Relaxed structures from a DFT study of interstitial B in HfSiO4 (I41/amd)

They can include metastable forms and reference structures, such as a clean host or a free molecule. Learned potentials proposed many of the starting structures, and made any amorphous part.

A periodic cell (BHf16O64Si16, charge +1), relaxed in HSE06:
97
Lattice="6.5812 -6.5812 5.9708 6.5812 6.5812 5.9708 -6.5812 -6.5812 5.9708" pbc="T T T"
O 0.455 0.118 0.734
B 1.179 0.204 1.925
O -1.184 -1.608 2.582
O 1.212 -1.202 2.602
Si -0.038 -1.501 3.703
Hf 3.305 1.734 3.864
O 3.249 -2.819 4.117
O 3.327 -0.392 4.103
O 0.084 -2.77 4.706
O -0.019 -0.331 4.81
Hf 0.022 -4.897 5.212
Si 3.302 -1.598 5.201
O 4.537 -4.967 5.648
O 2.107 -4.914 5.635
O -4.49 -4.759 5.557
O -2.085 -5.006 5.711
O 2.118 1.592 5.745
O 4.54 1.665 5.663
O 4.514 -1.65 6.28
O 2.095 -1.581 6.278
Hf 6.496 4.775 6.492
Si -3.363 -4.888 6.692
Si 3.321 -4.93 6.717
Hf 6.578 -1.711 6.739
Hf 0.009 -1.618 6.662
Si 3.348 1.635 6.775
O 0.033 -6.126 7.119
O 0.014 -3.712 7.082
O 6.589 0.39 7.143
O 6.619 2.815 7.131
O 6.625 -3.834 7.153
O -3.827 -6.174 7.69
O 3.318 -6.137 7.801
O -3.28 -3.768 7.841
O 3.318 -3.716 7.786
O 3.376 0.428 7.845
O 3.334 2.866 7.817
Hf -3.237 -8.304 8.191
Hf 3.289 -8.216 8.217
Si 0.006 -4.914 8.19
Hf 3.292 -1.649 8.208
Si 6.595 1.607 8.216
Si 6.819 -4.778 8.477
O -1.234 -1.736 8.503
O -1.212 -8.212 8.635
O 1.214 -8.236 8.635
O 1.21 -1.697 8.568
O 5.369 -1.646 8.62
O 7.784 -1.678 8.661
O -1.238 -4.994 9.235
O 1.216 -4.928 9.274
O 5.445 -4.877 9.349
O 5.391 1.664 9.31
O 7.814 1.652 9.281
O 7.86 -4.321 9.639
Si -0.044 -1.718 9.581
Si 0.009 -8.262 9.715
Hf 3.342 -4.923 9.691
Si 6.556 -1.609 9.728
Hf 9.88 1.641 9.711
Hf 3.31 1.65 9.712
O 3.327 -9.421 10.093
O 3.289 -7.001 10.111
O 3.341 -2.857 10.099
O 9.98 -2.811 10.138
O 9.845 -0.412 10.096
O 3.22 -0.435 10.156
O -0.161 -0.496 10.592
O -0.055 -2.936 10.674
O -0.013 -9.472 10.791
O 0.013 -7.052 10.79
O 6.596 -0.364 10.765
O 6.411 -2.74 10.89
Hf 0.021 -11.576 11.156
Si 3.285 -8.221 11.18
Hf 0.037 -5.018 11.173
Si 3.27 -1.672 11.201
Si 9.843 -1.599 11.189
Hf 6.581 -4.829 11.3
O 2.08 -4.951 11.6
O 4.497 -4.91 11.629
O 4.507 -8.232 12.23
O 2.08 -8.255 12.275
O 2.069 -1.877 12.259
O 8.635 -1.636 12.261
O 11.043 -1.61 12.268
O 4.459 -1.542 12.322
Si 3.28 -4.951 12.686
Hf 6.574 -1.592 12.698
O 6.562 -6.141 13.127
O 6.587 -3.696 13.149
O 3.289 -6.162 13.757
O 3.289 -3.743 13.782
Hf 3.281 -8.228 14.158
Si 6.58 -4.935 14.199
O 7.805 -4.965 15.249
O 5.36 -4.902 15.256

A periodic cell (BHf16O64Si16, net moment 1 μB), relaxed in HSE06:
97
Lattice="6.5812 -6.5812 5.9708 6.5812 6.5812 5.9708 -6.5812 -6.5812 5.9708" pbc="T T T"
B 0.428 0.295 1.572
O -1.204 -1.692 2.647
O 1.24 -1.837 2.699
Si 0.005 -1.67 3.727
Hf 3.331 1.648 3.78
O 3.307 -2.859 4.132
O 3.275 -0.435 4.154
O -0.047 -2.856 4.836
O 0.044 -0.411 4.758
Hf -0.029 -4.935 5.245
Si 3.295 -1.656 5.218
O 4.439 -4.829 5.561
O -4.589 -5.006 5.689
O -2.134 -4.965 5.651
O 2.042 -4.943 5.657
O 2.103 1.598 5.714
O 4.525 1.617 5.659
O 2.083 -1.671 6.288
O 4.509 -1.651 6.295
Hf 6.564 4.768 6.641
Si -3.343 -4.96 6.735
Si 3.285 -4.938 6.701
Hf 0.003 -1.663 6.695
Hf 6.582 -1.654 6.715
O 5.954 -6.334 6.781
Si 3.325 1.614 6.755
O -0.018 -6.149 7.138
O -0.017 -3.737 7.137
O 6.56 -3.699 7.126
O 6.565 2.768 7.11
O 6.589 0.384 7.152
O -3.339 -6.152 7.838
O 3.331 -6.165 7.766
O -3.305 -3.732 7.787
O 3.312 -3.745 7.798
O 3.325 0.403 7.828
O 3.301 2.824 7.832
Hf 3.299 -8.253 8.2
Hf -3.304 -8.248 8.212
Si 0.014 -4.944 8.216
Hf 3.302 -1.673 8.205
Si 6.565 1.594 8.226
Si 6.744 -4.649 8.415
O -1.216 -8.233 8.628
O 1.218 -8.233 8.622
O -1.203 -1.676 8.59
O 1.23 -1.723 8.572
O 5.371 -1.652 8.637
O 7.794 -1.668 8.661
O -1.193 -4.955 9.297
O 1.24 -4.967 9.275
O 5.353 1.63 9.299
O 7.773 1.641 9.298
O 5.433 -4.81 9.361
O 7.878 -4.494 9.533
Si 0.024 -1.693 9.647
Si 0.004 -8.244 9.691
Hf 3.329 -4.952 9.693
Si 6.57 -1.626 9.728
Hf 3.279 1.617 9.725
Hf 9.833 1.644 9.699
O 3.268 -9.464 10.136
O 3.31 -7.032 10.102
O 3.307 -2.883 10.12
O 9.932 -2.856 10.103
O 3.265 -0.463 10.125
O 9.889 -0.435 10.141
O 0.014 -2.914 10.726
O 0.078 -0.461 10.661
O -0.003 -9.458 10.761
O 0.007 -7.039 10.778
O 6.573 -0.4 10.781
O 6.503 -2.796 10.856
Hf -0.074 -11.526 11.108
Si 3.288 -8.237 11.193
Hf 0.021 -4.988 11.181
Si 3.287 -1.675 11.2
Si 9.863 -1.668 11.195
Hf 6.601 -4.901 11.264
O 2.087 -4.965 11.604
O 4.508 -4.973 11.627
O 2.074 -8.23 12.273
O 4.501 -8.217 12.265
O 11.052 -1.794 12.273
O 2.074 -1.731 12.267
O 8.642 -1.658 12.262
O 4.486 -1.625 12.291
Si 3.29 -4.964 12.691
Hf 6.568 -1.626 12.697
O 6.592 -6.171 13.108
O 6.577 -3.727 13.12
O 3.269 -6.169 13.775
O 3.299 -3.75 13.764
Hf 3.295 -8.243 14.185
Si 6.584 -4.956 14.171
O 5.358 -4.956 15.231
O 7.788 -4.934 15.249

A periodic cell (BHf16O64Si16, charge -1), relaxed in HSE06:
97
Lattice="6.5812 -6.5812 5.9708 6.5812 6.5812 5.9708 -6.5812 -6.5812 5.9708" pbc="T T T"
O -1.311 -2.051 2.73
O 1.304 -2.027 2.727
Si -0.008 -1.51 3.587
Hf 3.278 1.664 3.751
O 3.27 -0.433 4.126
O 3.375 -2.869 4.166
O 0 -2.756 4.806
O -0.007 -0.351 4.762
Hf 0 -4.838 5.209
Si 3.308 -1.64 5.212
O -4.517 -4.929 5.611
O 4.52 -4.936 5.615
O 4.512 1.614 5.632
O -2.093 -4.939 5.654
O 2.095 -4.941 5.654
O 2.091 1.608 5.678
O 2.096 -1.624 6.276
O 4.512 -1.625 6.301
O 6.609 -6.452 6.565
Hf -0.002 -1.635 6.633
Si -3.328 -4.938 6.711
Si 3.328 -4.939 6.712
Hf 6.58 -1.674 6.708
Si 3.31 1.618 6.728
Hf 6.581 4.691 6.857
O 0 -6.117 7.129
O 0.001 -3.713 7.088
O 6.58 -3.731 7.112
O 6.583 2.675 7.08
O 6.58 0.332 7.165
O -3.404 -6.141 7.807
O 3.406 -6.14 7.811
O -3.313 -3.725 7.785
O 3.31 -3.724 7.783
O 3.315 0.418 7.812
O 3.293 2.839 7.783
B 6.566 -6.452 7.909
Hf -3.299 -8.26 8.205
Hf 3.298 -8.26 8.208
Si -0.001 -4.9 8.188
Hf 3.275 -1.655 8.206
Si 6.581 1.54 8.231
Si 6.572 -4.66 8.429
O -1.225 -1.77 8.532
O 1.22 -1.763 8.534
O -1.213 -8.198 8.61
O 1.211 -8.197 8.611
O 5.362 -1.659 8.657
O 7.797 -1.66 8.655
O -1.216 -4.908 9.264
O 1.213 -4.908 9.265
O 5.365 1.623 9.294
O 7.796 1.625 9.295
O 7.822 -4.564 9.456
O 5.333 -4.546 9.464
Si -0.004 -1.646 9.601
Si -0.001 -8.211 9.685
Hf 3.298 -4.916 9.726
Si 6.581 -1.592 9.726
Hf 3.285 1.652 9.705
Hf 9.877 1.651 9.704
O 3.199 -9.45 10.135
O 3.312 -7.015 10.098
O 3.234 -2.852 10.132
O 9.924 -2.853 10.136
O 3.237 -0.431 10.124
O 9.923 -0.433 10.122
O -0.012 -0.22 10.248
O -0.001 -9.407 10.771
O -0.002 -6.992 10.755
O -0.002 -2.796 10.762
O 6.581 -0.357 10.774
O 6.586 -2.75 10.865
Hf 0.002 -11.526 11.068
Si 3.269 -8.223 11.183
Hf -0.001 -4.945 11.156
Si 3.253 -1.641 11.205
Si 9.91 -1.639 11.206
Hf 6.579 -4.854 11.27
O 2.066 -4.969 11.603
O 4.487 -4.971 11.652
O 4.482 -8.209 12.246
O 2.065 -8.205 12.271
O 2.06 -1.693 12.296
O 11.106 -1.681 12.296
O 4.482 -1.609 12.268
O 8.683 -1.607 12.272
Si 3.267 -4.963 12.701
Hf 6.581 -1.586 12.678
O 6.579 -6.133 13.115
O 6.582 -3.689 13.09
O 3.263 -6.165 13.783
O 3.281 -3.742 13.756
Hf 3.302 -8.237 14.174
Si 6.58 -4.906 14.168
O 5.338 -4.792 15.191
O 7.822 -4.798 15.192

A periodic cell (BHf16O64Si16, charge -2, net moment 1 μB), relaxed in HSE06:
97
Lattice="6.5812 -6.5812 5.9708 6.5812 6.5812 5.9708 -6.5812 -6.5812 5.9708" pbc="T T T"
O -1.188 -1.613 2.66
O 1.232 -1.611 2.672
Si 0.017 -1.629 3.739
Hf 3.334 1.713 3.727
O 3.286 -2.773 4.198
O 3.33 -0.372 4.168
O 0.025 -2.835 4.826
O 0.011 -0.419 4.802
Hf -0.005 -4.915 5.253
Si 3.326 -1.559 5.261
O 2.162 1.693 5.601
O 4.572 1.69 5.64
O -4.496 -4.909 5.659
O -2.063 -4.892 5.687
O 2.041 -4.883 5.777
O 4.474 -4.879 5.783
O 2.112 -1.615 6.331
O 4.539 -1.597 6.33
Hf 0.032 -1.599 6.731
Hf 6.655 -1.627 6.725
Si 3.358 1.689 6.705
Hf 6.609 4.964 6.731
Si -3.304 -4.882 6.754
Si 3.263 -4.892 6.844
O 6.501 0.469 7.137
O 0.013 -6.127 7.157
O 6.57 -6.124 7.155
O 0.012 -3.688 7.16
O 6.521 -3.686 7.169
O 6.619 2.892 7.172
O -3.28 -6.121 7.807
O -3.242 -3.676 7.841
O 3.338 0.48 7.793
O 3.366 2.911 7.766
O 3.285 -6.123 7.881
O 3.285 -3.669 7.885
Hf -3.278 -8.251 8.222
Hf 3.314 -8.197 8.242
Si 0.025 -4.908 8.227
Si 6.572 -4.905 8.223
Hf 3.335 -1.593 8.24
Si 6.605 1.659 8.228
O -1.189 -8.205 8.627
O 7.809 -1.664 8.63
O -1.164 -1.621 8.633
O 5.392 -1.581 8.643
O 1.235 -8.239 8.653
O 1.257 -1.616 8.658
O -1.171 -4.924 9.31
O 1.242 -4.908 9.294
O 5.378 -4.922 9.328
O 7.803 -4.903 9.285
O 7.781 1.626 9.341
O 5.395 1.68 9.313
Si 0.013 -8.224 9.717
Si 0.033 -1.618 9.719
Si 6.606 -1.615 9.707
Hf 3.349 1.689 9.745
Hf 3.307 -4.892 9.831
Hf 9.852 1.743 9.911
O 3.434 -9.405 10.092
O 3.368 -2.793 10.134
O 3.237 -7 10.18
O 9.913 -2.819 10.161
O 3.339 -0.387 10.152
O 9.78 -0.391 10.16
O -0.069 -9.436 10.776
O 0.075 -7.006 10.793
O 0.007 -2.834 10.795
O 6.582 -2.826 10.772
O 0.074 -0.434 10.825
O 6.604 -0.413 10.803
Hf -0.077 -11.507 11.173
Si 3.285 -8.241 11.223
Hf 0.086 -4.907 11.219
Hf 6.625 -4.916 11.189
Si 3.323 -1.606 11.223
Si 9.88 -1.608 11.215
O 2.139 -4.703 11.582
O 4.533 -4.976 11.7
O 2.049 -8.609 12.177
O 4.519 -8.163 12.287
O 2.104 -1.596 12.287
O 4.529 -1.637 12.305
O 8.684 -1.601 12.311
O 11.107 -1.563 12.281
Hf 6.613 -1.633 12.698
Si 3.303 -5.068 12.836
O 6.9 -6.127 13.002
O 6.807 -3.685 13.008
O 2.518 -6.467 13.148
O 3.147 -3.719 13.805
Si 6.835 -4.905 14.101
Hf 3.314 -8.038 14.154
O 4.302 -5.773 14.253
B 5.295 -5.146 15.067
O 7.963 -4.811 15.251

A periodic cell (BHf16O64Si16, charge -3), relaxed in HSE06:
97
Lattice="6.5812 -6.5812 5.9708 6.5812 6.5812 5.9708 -6.5812 -6.5812 5.9708" pbc="T T T"
O -1.186 -1.61 2.668
O 1.239 -1.612 2.68
Si 0.021 -1.628 3.744
Hf 3.326 1.718 3.72
O 3.284 -2.765 4.197
O 3.333 -0.368 4.167
O 0.029 -2.833 4.829
O 0.016 -0.419 4.805
Hf 0.003 -4.914 5.251
Si 3.328 -1.554 5.262
O -4.478 -4.911 5.628
O 2.155 1.7 5.608
O 4.565 1.687 5.637
O -2.049 -4.89 5.696
O 2.043 -4.872 5.772
O 4.472 -4.836 5.783
O 2.111 -1.605 6.329
O 4.536 -1.587 6.336
Si -3.311 -4.882 6.743
Hf 0.033 -1.591 6.74
Hf 6.666 -1.646 6.727
Si 3.355 1.696 6.707
Hf 6.625 4.977 6.737
Si 3.261 -4.878 6.839
O 6.48 0.472 7.137
O 0.023 -6.127 7.16
O 6.552 -6.124 7.162
O 0.017 -3.686 7.162
O 6.512 -3.626 7.248
O 6.617 2.892 7.177
O -3.286 -6.126 7.799
O -3.243 -3.682 7.841
O 3.334 0.487 7.796
O 3.387 2.925 7.756
O 3.288 -6.115 7.871
O 3.278 -3.66 7.888
Hf -3.267 -8.257 8.225
Hf 3.321 -8.194 8.239
Si 0.024 -4.907 8.228
Si 6.567 -4.897 8.211
Hf 3.338 -1.583 8.242
Si 6.598 1.656 8.231
O -1.181 -8.194 8.633
O -1.165 -1.639 8.644
O 7.815 -1.636 8.637
O 1.238 -8.242 8.655
O 1.255 -1.614 8.651
O 5.384 -1.551 8.664
O -1.177 -4.932 9.303
O 1.244 -4.908 9.291
O 5.376 -4.93 9.336
O 7.798 -4.918 9.288
O 7.781 1.617 9.336
O 5.391 1.684 9.321
Si 0.019 -8.222 9.728
Si 0.038 -1.614 9.727
Si 6.611 -1.605 9.708
Hf 3.308 -4.887 9.831
Hf 3.334 1.695 9.758
Hf 9.891 1.742 9.898
O 3.448 -9.395 10.089
O 3.374 -2.789 10.135
O 3.233 -6.997 10.178
O 9.912 -2.825 10.168
O 3.33 -0.388 10.159
O 9.747 -0.397 10.166
O -0.055 -9.409 10.808
O 0.085 -6.989 10.786
O -0.004 -2.856 10.78
O 6.594 -2.823 10.768
O 6.609 -0.412 10.815
O 0.192 -0.498 10.887
Hf -0.172 -11.559 10.981
Si 3.29 -8.237 11.225
Hf 0.083 -4.905 11.224
Hf 6.622 -4.913 11.19
Si 3.329 -1.608 11.23
Si 9.88 -1.61 11.216
O 2.14 -4.681 11.579
O 4.526 -4.98 11.692
O 2.068 -8.622 12.185
O 4.528 -8.15 12.283
O 2.13 -1.634 12.315
O 4.543 -1.634 12.302
O 8.688 -1.61 12.319
O 11.113 -1.549 12.274
Hf 6.618 -1.639 12.703
Si 3.301 -5.079 12.834
O 6.876 -6.116 12.994
O 6.754 -3.689 13.011
O 2.481 -6.469 13.102
O 3.17 -3.736 13.816
Si 6.776 -4.909 14.125
Hf 3.315 -8 14.152
O 4.271 -5.856 14.212
B 5.292 -5.313 15.106
O 7.977 -4.753 15.2

A periodic cell (BHf16O64Si16, charge +3), relaxed in DD-RSH-CAM:
97
Lattice="6.5812 -6.5812 5.9708 6.5812 6.5812 5.9708 -6.5812 -6.5812 5.9708" pbc="T T T"
B 1.472 0.172 2.237
O -1.111 -1.638 2.596
O 1.309 -1.18 2.76
Si -0.024 -1.566 3.767
Hf 3.4 1.707 3.843
O 3.297 -2.837 4.132
O 3.393 -0.412 4.12
O 0.088 -2.821 4.746
O -0.086 -0.394 4.847
Hf 0.006 -4.942 5.224
Si 3.313 -1.615 5.212
O -4.544 -4.852 5.598
O 2.105 -4.944 5.633
O 2.085 1.649 5.616
O -2.116 -5.026 5.699
O 4.539 -4.988 5.681
O 4.505 1.687 5.666
O 2.091 -1.6 6.27
O 4.507 -1.64 6.297
Hf 6.518 4.825 6.602
Si -3.372 -4.914 6.678
Si 3.299 -4.942 6.723
Hf 0.012 -1.648 6.731
Hf 6.577 -1.607 6.716
Si 3.272 1.653 6.729
O 0.016 -6.14 7.122
O -0.006 -3.732 7.105
O 6.538 -3.733 7.1
O 6.567 0.455 7.131
O 6.623 2.86 7.161
O 6.891 -6.19 7.305
O -3.757 -6.247 7.685
O 3.315 -6.14 7.809
O -3.299 -3.827 7.849
O 3.29 -3.732 7.79
O 3.284 0.449 7.799
O 3.282 2.858 7.793
Hf -3.142 -8.377 8.208
Hf 3.298 -8.227 8.226
Si 0.006 -4.93 8.187
Si 6.479 -4.835 8.208
Hf 3.291 -1.648 8.207
Si 6.575 1.638 8.228
O -1.16 -8.203 8.606
O 1.234 -8.212 8.62
O 7.784 -1.671 8.606
O -1.214 -1.638 8.623
O 1.196 -1.641 8.617
O 5.376 -1.645 8.626
O 7.834 -5.247 9.111
O -1.215 -4.98 9.254
O 1.189 -4.923 9.285
O 5.377 -4.894 9.316
O 5.376 1.65 9.31
O 7.783 1.628 9.294
Si 0.041 -8.2 9.696
Hf 3.25 -4.933 9.699
Si 6.586 -1.655 9.692
Si -0.009 -1.628 9.686
Hf 3.291 1.633 9.686
Hf 9.847 1.606 9.725
O 3.337 -9.439 10.106
O 3.323 -7.03 10.124
O 3.285 -2.862 10.119
O 9.862 -2.846 10.13
O 3.244 -0.448 10.145
O 9.864 -0.446 10.108
O -0.043 -2.861 10.75
O 6.631 -2.895 10.735
O -0.004 -9.41 10.755
O 0.019 -7.006 10.776
O 6.588 -0.461 10.782
O -0.006 -0.441 10.8
Hf -0.009 -11.451 11.085
Si 3.306 -8.244 11.193
Hf 0.024 -4.96 11.193
Si 3.259 -1.668 11.204
Si 9.856 -1.63 11.193
Hf 6.513 -4.928 11.303
O 2.069 -4.956 11.611
O 4.471 -4.934 11.631
O 2.093 -8.26 12.263
O 4.502 -8.274 12.28
O 2.056 -1.749 12.296
O 4.481 -1.653 12.284
O 8.672 -1.639 12.278
O 11.071 -1.637 12.256
Si 3.263 -4.979 12.692
Hf 6.62 -1.622 12.663
O 6.56 -6.126 13.119
O 6.552 -3.716 13.102
O 3.274 -6.171 13.767
O 3.266 -3.777 13.781
Hf 3.29 -8.236 14.16
Si 6.562 -4.918 14.178
O 7.769 -4.916 15.238
O 5.361 -4.908 15.255

A periodic cell (BHf16O64Si16, charge +2, net moment 1 μB), relaxed in DD-RSH-CAM:
97
Lattice="6.5812 -6.5812 5.9708 6.5812 6.5812 5.9708 -6.5812 -6.5812 5.9708" pbc="T T T"
B 1.38 0.048 2.071
O -1.143 -1.627 2.594
O 1.265 -1.3 2.622
Si -0.024 -1.545 3.733
Hf 3.302 1.73 3.852
O 3.297 -2.834 4.122
O 3.33 -0.415 4.103
O 0.079 -2.792 4.731
O -0.003 -0.364 4.804
Hf 0.009 -4.911 5.219
Si 3.309 -1.611 5.202
O 2.106 -4.921 5.627
O -4.53 -4.848 5.576
O -2.119 -5.025 5.702
O 4.527 -4.978 5.655
O 2.109 1.651 5.689
O 4.514 1.675 5.658
O 2.102 -1.605 6.275
O 4.513 -1.639 6.279
Hf 6.509 4.81 6.57
Si -3.38 -4.912 6.677
Si 3.305 -4.935 6.714
Hf 0.016 -1.614 6.705
Hf 6.587 -1.648 6.728
Si 3.317 1.653 6.753
O 6.859 -6.214 7.149
O 0.014 -6.121 7.119
O 6.596 -3.779 7.114
O -0.011 -3.712 7.102
O 6.579 0.438 7.133
O 6.605 2.847 7.136
O -3.816 -6.232 7.686
O 3.292 -6.138 7.793
O -3.287 -3.81 7.826
O 3.305 -3.728 7.785
O 3.327 0.445 7.816
O 3.321 2.866 7.807
Hf -3.154 -8.368 8.197
Hf 3.294 -8.22 8.225
Si -0.015 -4.914 8.191
Hf 3.298 -1.646 8.203
Si 6.584 1.635 8.217
Si 6.679 -4.838 8.316
O -1.172 -8.204 8.619
O 1.23 -8.218 8.622
O 1.205 -1.65 8.601
O 7.787 -1.651 8.633
O -1.213 -1.63 8.591
O 5.381 -1.635 8.613
O -1.243 -4.979 9.247
O 5.408 -4.97 9.272
O 1.185 -4.917 9.276
O 5.387 1.663 9.305
O 7.801 1.659 9.274
O 7.798 -4.505 9.456
Si 0.038 -8.22 9.7
Hf 3.295 -4.934 9.687
Si -0.01 -1.642 9.655
Si 6.574 -1.61 9.703
Hf 3.297 1.641 9.69
Hf 9.865 1.618 9.706
O 3.331 -9.434 10.11
O 3.306 -7.025 10.113
O 3.314 -2.858 10.107
O 9.921 -2.818 10.127
O 3.254 -0.443 10.132
O 9.857 -0.426 10.103
O -0.055 -2.873 10.722
O -0.001 -9.428 10.764
O 0.025 -7.023 10.778
O 6.497 -2.772 10.827
O -0.016 -0.458 10.758
O 6.599 -0.391 10.764
Hf -0.004 -11.481 11.117
Si 3.304 -8.234 11.188
Hf 0.022 -4.979 11.172
Hf 6.568 -4.854 11.248
Si 3.267 -1.662 11.189
Si 9.857 -1.611 11.189
O 2.077 -4.952 11.6
O 4.49 -4.928 11.599
O 2.098 -8.257 12.268
O 4.512 -8.245 12.256
O 2.052 -1.748 12.254
O 4.467 -1.603 12.295
O 8.663 -1.636 12.264
O 11.065 -1.614 12.257
Si 3.286 -4.972 12.666
Hf 6.603 -1.603 12.664
O 6.576 -6.119 13.101
O 6.568 -3.697 13.112
O 3.29 -6.164 13.749
O 3.295 -3.765 13.757
Hf 3.292 -8.231 14.155
Si 6.576 -4.917 14.169
O 5.371 -4.912 15.248
O 7.784 -4.925 15.234

A periodic cell (BHf16O64Si16, charge +1), relaxed in DD-RSH-CAM:
97
Lattice="6.5812 -6.5812 5.9708 6.5812 6.5812 5.9708 -6.5812 -6.5812 5.9708" pbc="T T T"
O 0.454 0.105 0.725
B 1.17 0.204 1.912
O -1.177 -1.603 2.586
O 1.206 -1.191 2.597
Si -0.034 -1.492 3.699
Hf 3.305 1.738 3.874
O 3.255 -2.812 4.117
O 3.328 -0.398 4.109
O 0.08 -2.755 4.701
O -0.018 -0.335 4.809
Hf 0.019 -4.898 5.211
Si 3.303 -1.6 5.2
O 2.114 -4.915 5.637
O -4.491 -4.771 5.556
O -2.102 -5.003 5.713
O 4.53 -4.967 5.651
O 4.533 1.667 5.669
O 2.129 1.604 5.75
O 2.103 -1.585 6.275
O 4.508 -1.649 6.278
Hf 6.5 4.773 6.482
Si -3.375 -4.893 6.691
Si 3.321 -4.93 6.718
Hf 6.579 -1.704 6.74
Hf 0.008 -1.618 6.657
Si 3.349 1.637 6.78
O 0.026 -6.122 7.12
O 0.011 -3.723 7.083
O 6.59 0.401 7.145
O 6.617 2.81 7.129
O 6.631 -3.835 7.164
O -3.84 -6.174 7.681
O 3.321 -6.129 7.801
O -3.289 -3.78 7.837
O 3.319 -3.724 7.786
O 3.371 0.435 7.845
O 3.335 2.859 7.822
Hf -3.236 -8.305 8.19
Hf 3.293 -8.216 8.22
Si 0.003 -4.916 8.189
Hf 3.293 -1.65 8.207
Si 6.595 1.612 8.216
Si 6.815 -4.768 8.485
O -1.228 -1.734 8.502
O -1.205 -8.218 8.636
O 1.208 -8.235 8.638
O 1.202 -1.699 8.561
O 5.377 -1.643 8.624
O 7.778 -1.674 8.662
O -1.231 -4.988 9.237
O 1.206 -4.931 9.271
O 5.397 1.663 9.307
O 7.806 1.654 9.279
O 5.454 -4.867 9.362
O 7.856 -4.345 9.645
Si -0.042 -1.72 9.575
Si 0.009 -8.262 9.714
Hf 3.342 -4.922 9.694
Si 6.559 -1.605 9.728
Hf 3.308 1.65 9.714
Hf 9.878 1.638 9.712
O 3.323 -9.414 10.097
O 3.289 -7.007 10.114
O 3.341 -2.852 10.1
O 9.965 -2.806 10.139
O 9.847 -0.419 10.1
O 3.228 -0.445 10.155
O -0.15 -0.509 10.587
O -0.051 -2.931 10.667
O -0.011 -9.463 10.791
O 0.013 -7.057 10.787
O 6.596 -0.367 10.763
O 6.433 -2.731 10.887
Hf 0.02 -11.577 11.156
Si 3.286 -8.221 11.18
Hf 0.039 -5.019 11.172
Si 3.275 -1.673 11.199
Si 9.846 -1.6 11.189
Hf 6.579 -4.829 11.306
O 2.086 -4.952 11.603
O 4.489 -4.909 11.635
O 4.499 -8.23 12.23
O 2.088 -8.252 12.273
O 2.078 -1.867 12.253
O 4.457 -1.555 12.319
O 8.646 -1.631 12.262
O 11.041 -1.618 12.263
Si 3.278 -4.95 12.688
Hf 6.58 -1.591 12.697
O 6.563 -6.132 13.128
O 6.586 -3.706 13.15
O 3.287 -6.155 13.757
O 3.288 -3.749 13.781
Hf 3.282 -8.229 14.155
Si 6.579 -4.935 14.201
O 7.795 -4.963 15.251
O 5.366 -4.907 15.257

A periodic cell (BHf16O64Si16, net moment 1 μB), relaxed in DD-RSH-CAM:
97
Lattice="6.5812 -6.5812 5.9708 6.5812 6.5812 5.9708 -6.5812 -6.5812 5.9708" pbc="T T T"
B 0.398 0.31 1.575
O -1.191 -1.688 2.649
O 1.242 -1.836 2.713
Si 0.009 -1.673 3.729
Hf 3.325 1.65 3.784
O 3.31 -2.853 4.138
O 3.283 -0.442 4.158
O -0.045 -2.853 4.836
O 0.04 -0.425 4.764
Hf -0.027 -4.933 5.249
Si 3.298 -1.655 5.219
O 4.432 -4.838 5.566
O -4.583 -5.004 5.688
O -2.144 -4.963 5.651
O 2.051 -4.946 5.659
O 2.112 1.603 5.72
O 4.519 1.619 5.661
O 2.093 -1.669 6.286
O 4.502 -1.649 6.298
Hf 6.564 4.765 6.629
O 5.978 -6.347 6.742
Si -3.346 -4.96 6.734
Si 3.286 -4.937 6.703
Hf 0.004 -1.664 6.693
Hf 6.581 -1.646 6.715
Si 3.326 1.617 6.756
O -0.017 -6.148 7.141
O -0.016 -3.749 7.136
O 6.568 -3.684 7.146
O 6.566 2.762 7.115
O 6.586 0.394 7.156
O 3.331 -6.153 7.77
O -3.341 -6.147 7.832
O -3.311 -3.739 7.785
O 3.31 -3.75 7.796
O 3.326 0.412 7.826
O 3.309 2.819 7.83
Hf -3.305 -8.253 8.216
Hf 3.304 -8.251 8.2
Si 0.011 -4.947 8.214
Hf 3.3 -1.672 8.207
Si 6.566 1.596 8.228
Si 6.734 -4.633 8.423
O -1.206 -8.237 8.628
O 1.211 -8.237 8.625
O -1.196 -1.689 8.584
O 1.223 -1.729 8.566
O 5.378 -1.648 8.644
O 7.785 -1.658 8.663
O -1.188 -4.957 9.294
O 1.228 -4.968 9.273
O 5.362 1.628 9.3
O 7.768 1.636 9.299
O 5.437 -4.789 9.371
O 7.868 -4.516 9.533
Si 0.024 -1.701 9.637
Si 0.003 -8.248 9.692
Hf 3.326 -4.947 9.698
Si 6.572 -1.621 9.73
Hf 3.28 1.617 9.721
Hf 9.836 1.645 9.699
O 3.271 -9.454 10.136
O 3.308 -7.038 10.105
O 3.304 -2.875 10.121
O 9.918 -2.851 10.107
O 3.267 -0.468 10.127
O 9.887 -0.444 10.139
O 0.078 -0.473 10.637
O 0.013 -2.912 10.719
O -0.006 -9.453 10.762
O 0.006 -7.046 10.773
O 6.571 -0.404 10.783
O 6.52 -2.785 10.853
Hf -0.077 -11.531 11.096
Si 3.287 -8.235 11.193
Hf 0.021 -4.991 11.181
Si 3.288 -1.674 11.199
Si 9.862 -1.667 11.194
Hf 6.601 -4.901 11.266
O 2.091 -4.965 11.606
O 4.498 -4.969 11.633
O 2.081 -8.228 12.271
O 4.491 -8.22 12.263
O 11.047 -1.786 12.267
O 2.083 -1.731 12.263
O 8.653 -1.652 12.265
O 4.48 -1.629 12.287
Si 3.287 -4.964 12.693
Hf 6.569 -1.634 12.698
O 6.59 -6.162 13.108
O 6.578 -3.742 13.119
O 3.269 -6.163 13.774
O 3.292 -3.76 13.765
Hf 3.296 -8.244 14.185
Si 6.585 -4.958 14.173
O 5.367 -4.955 15.23
O 7.782 -4.934 15.248
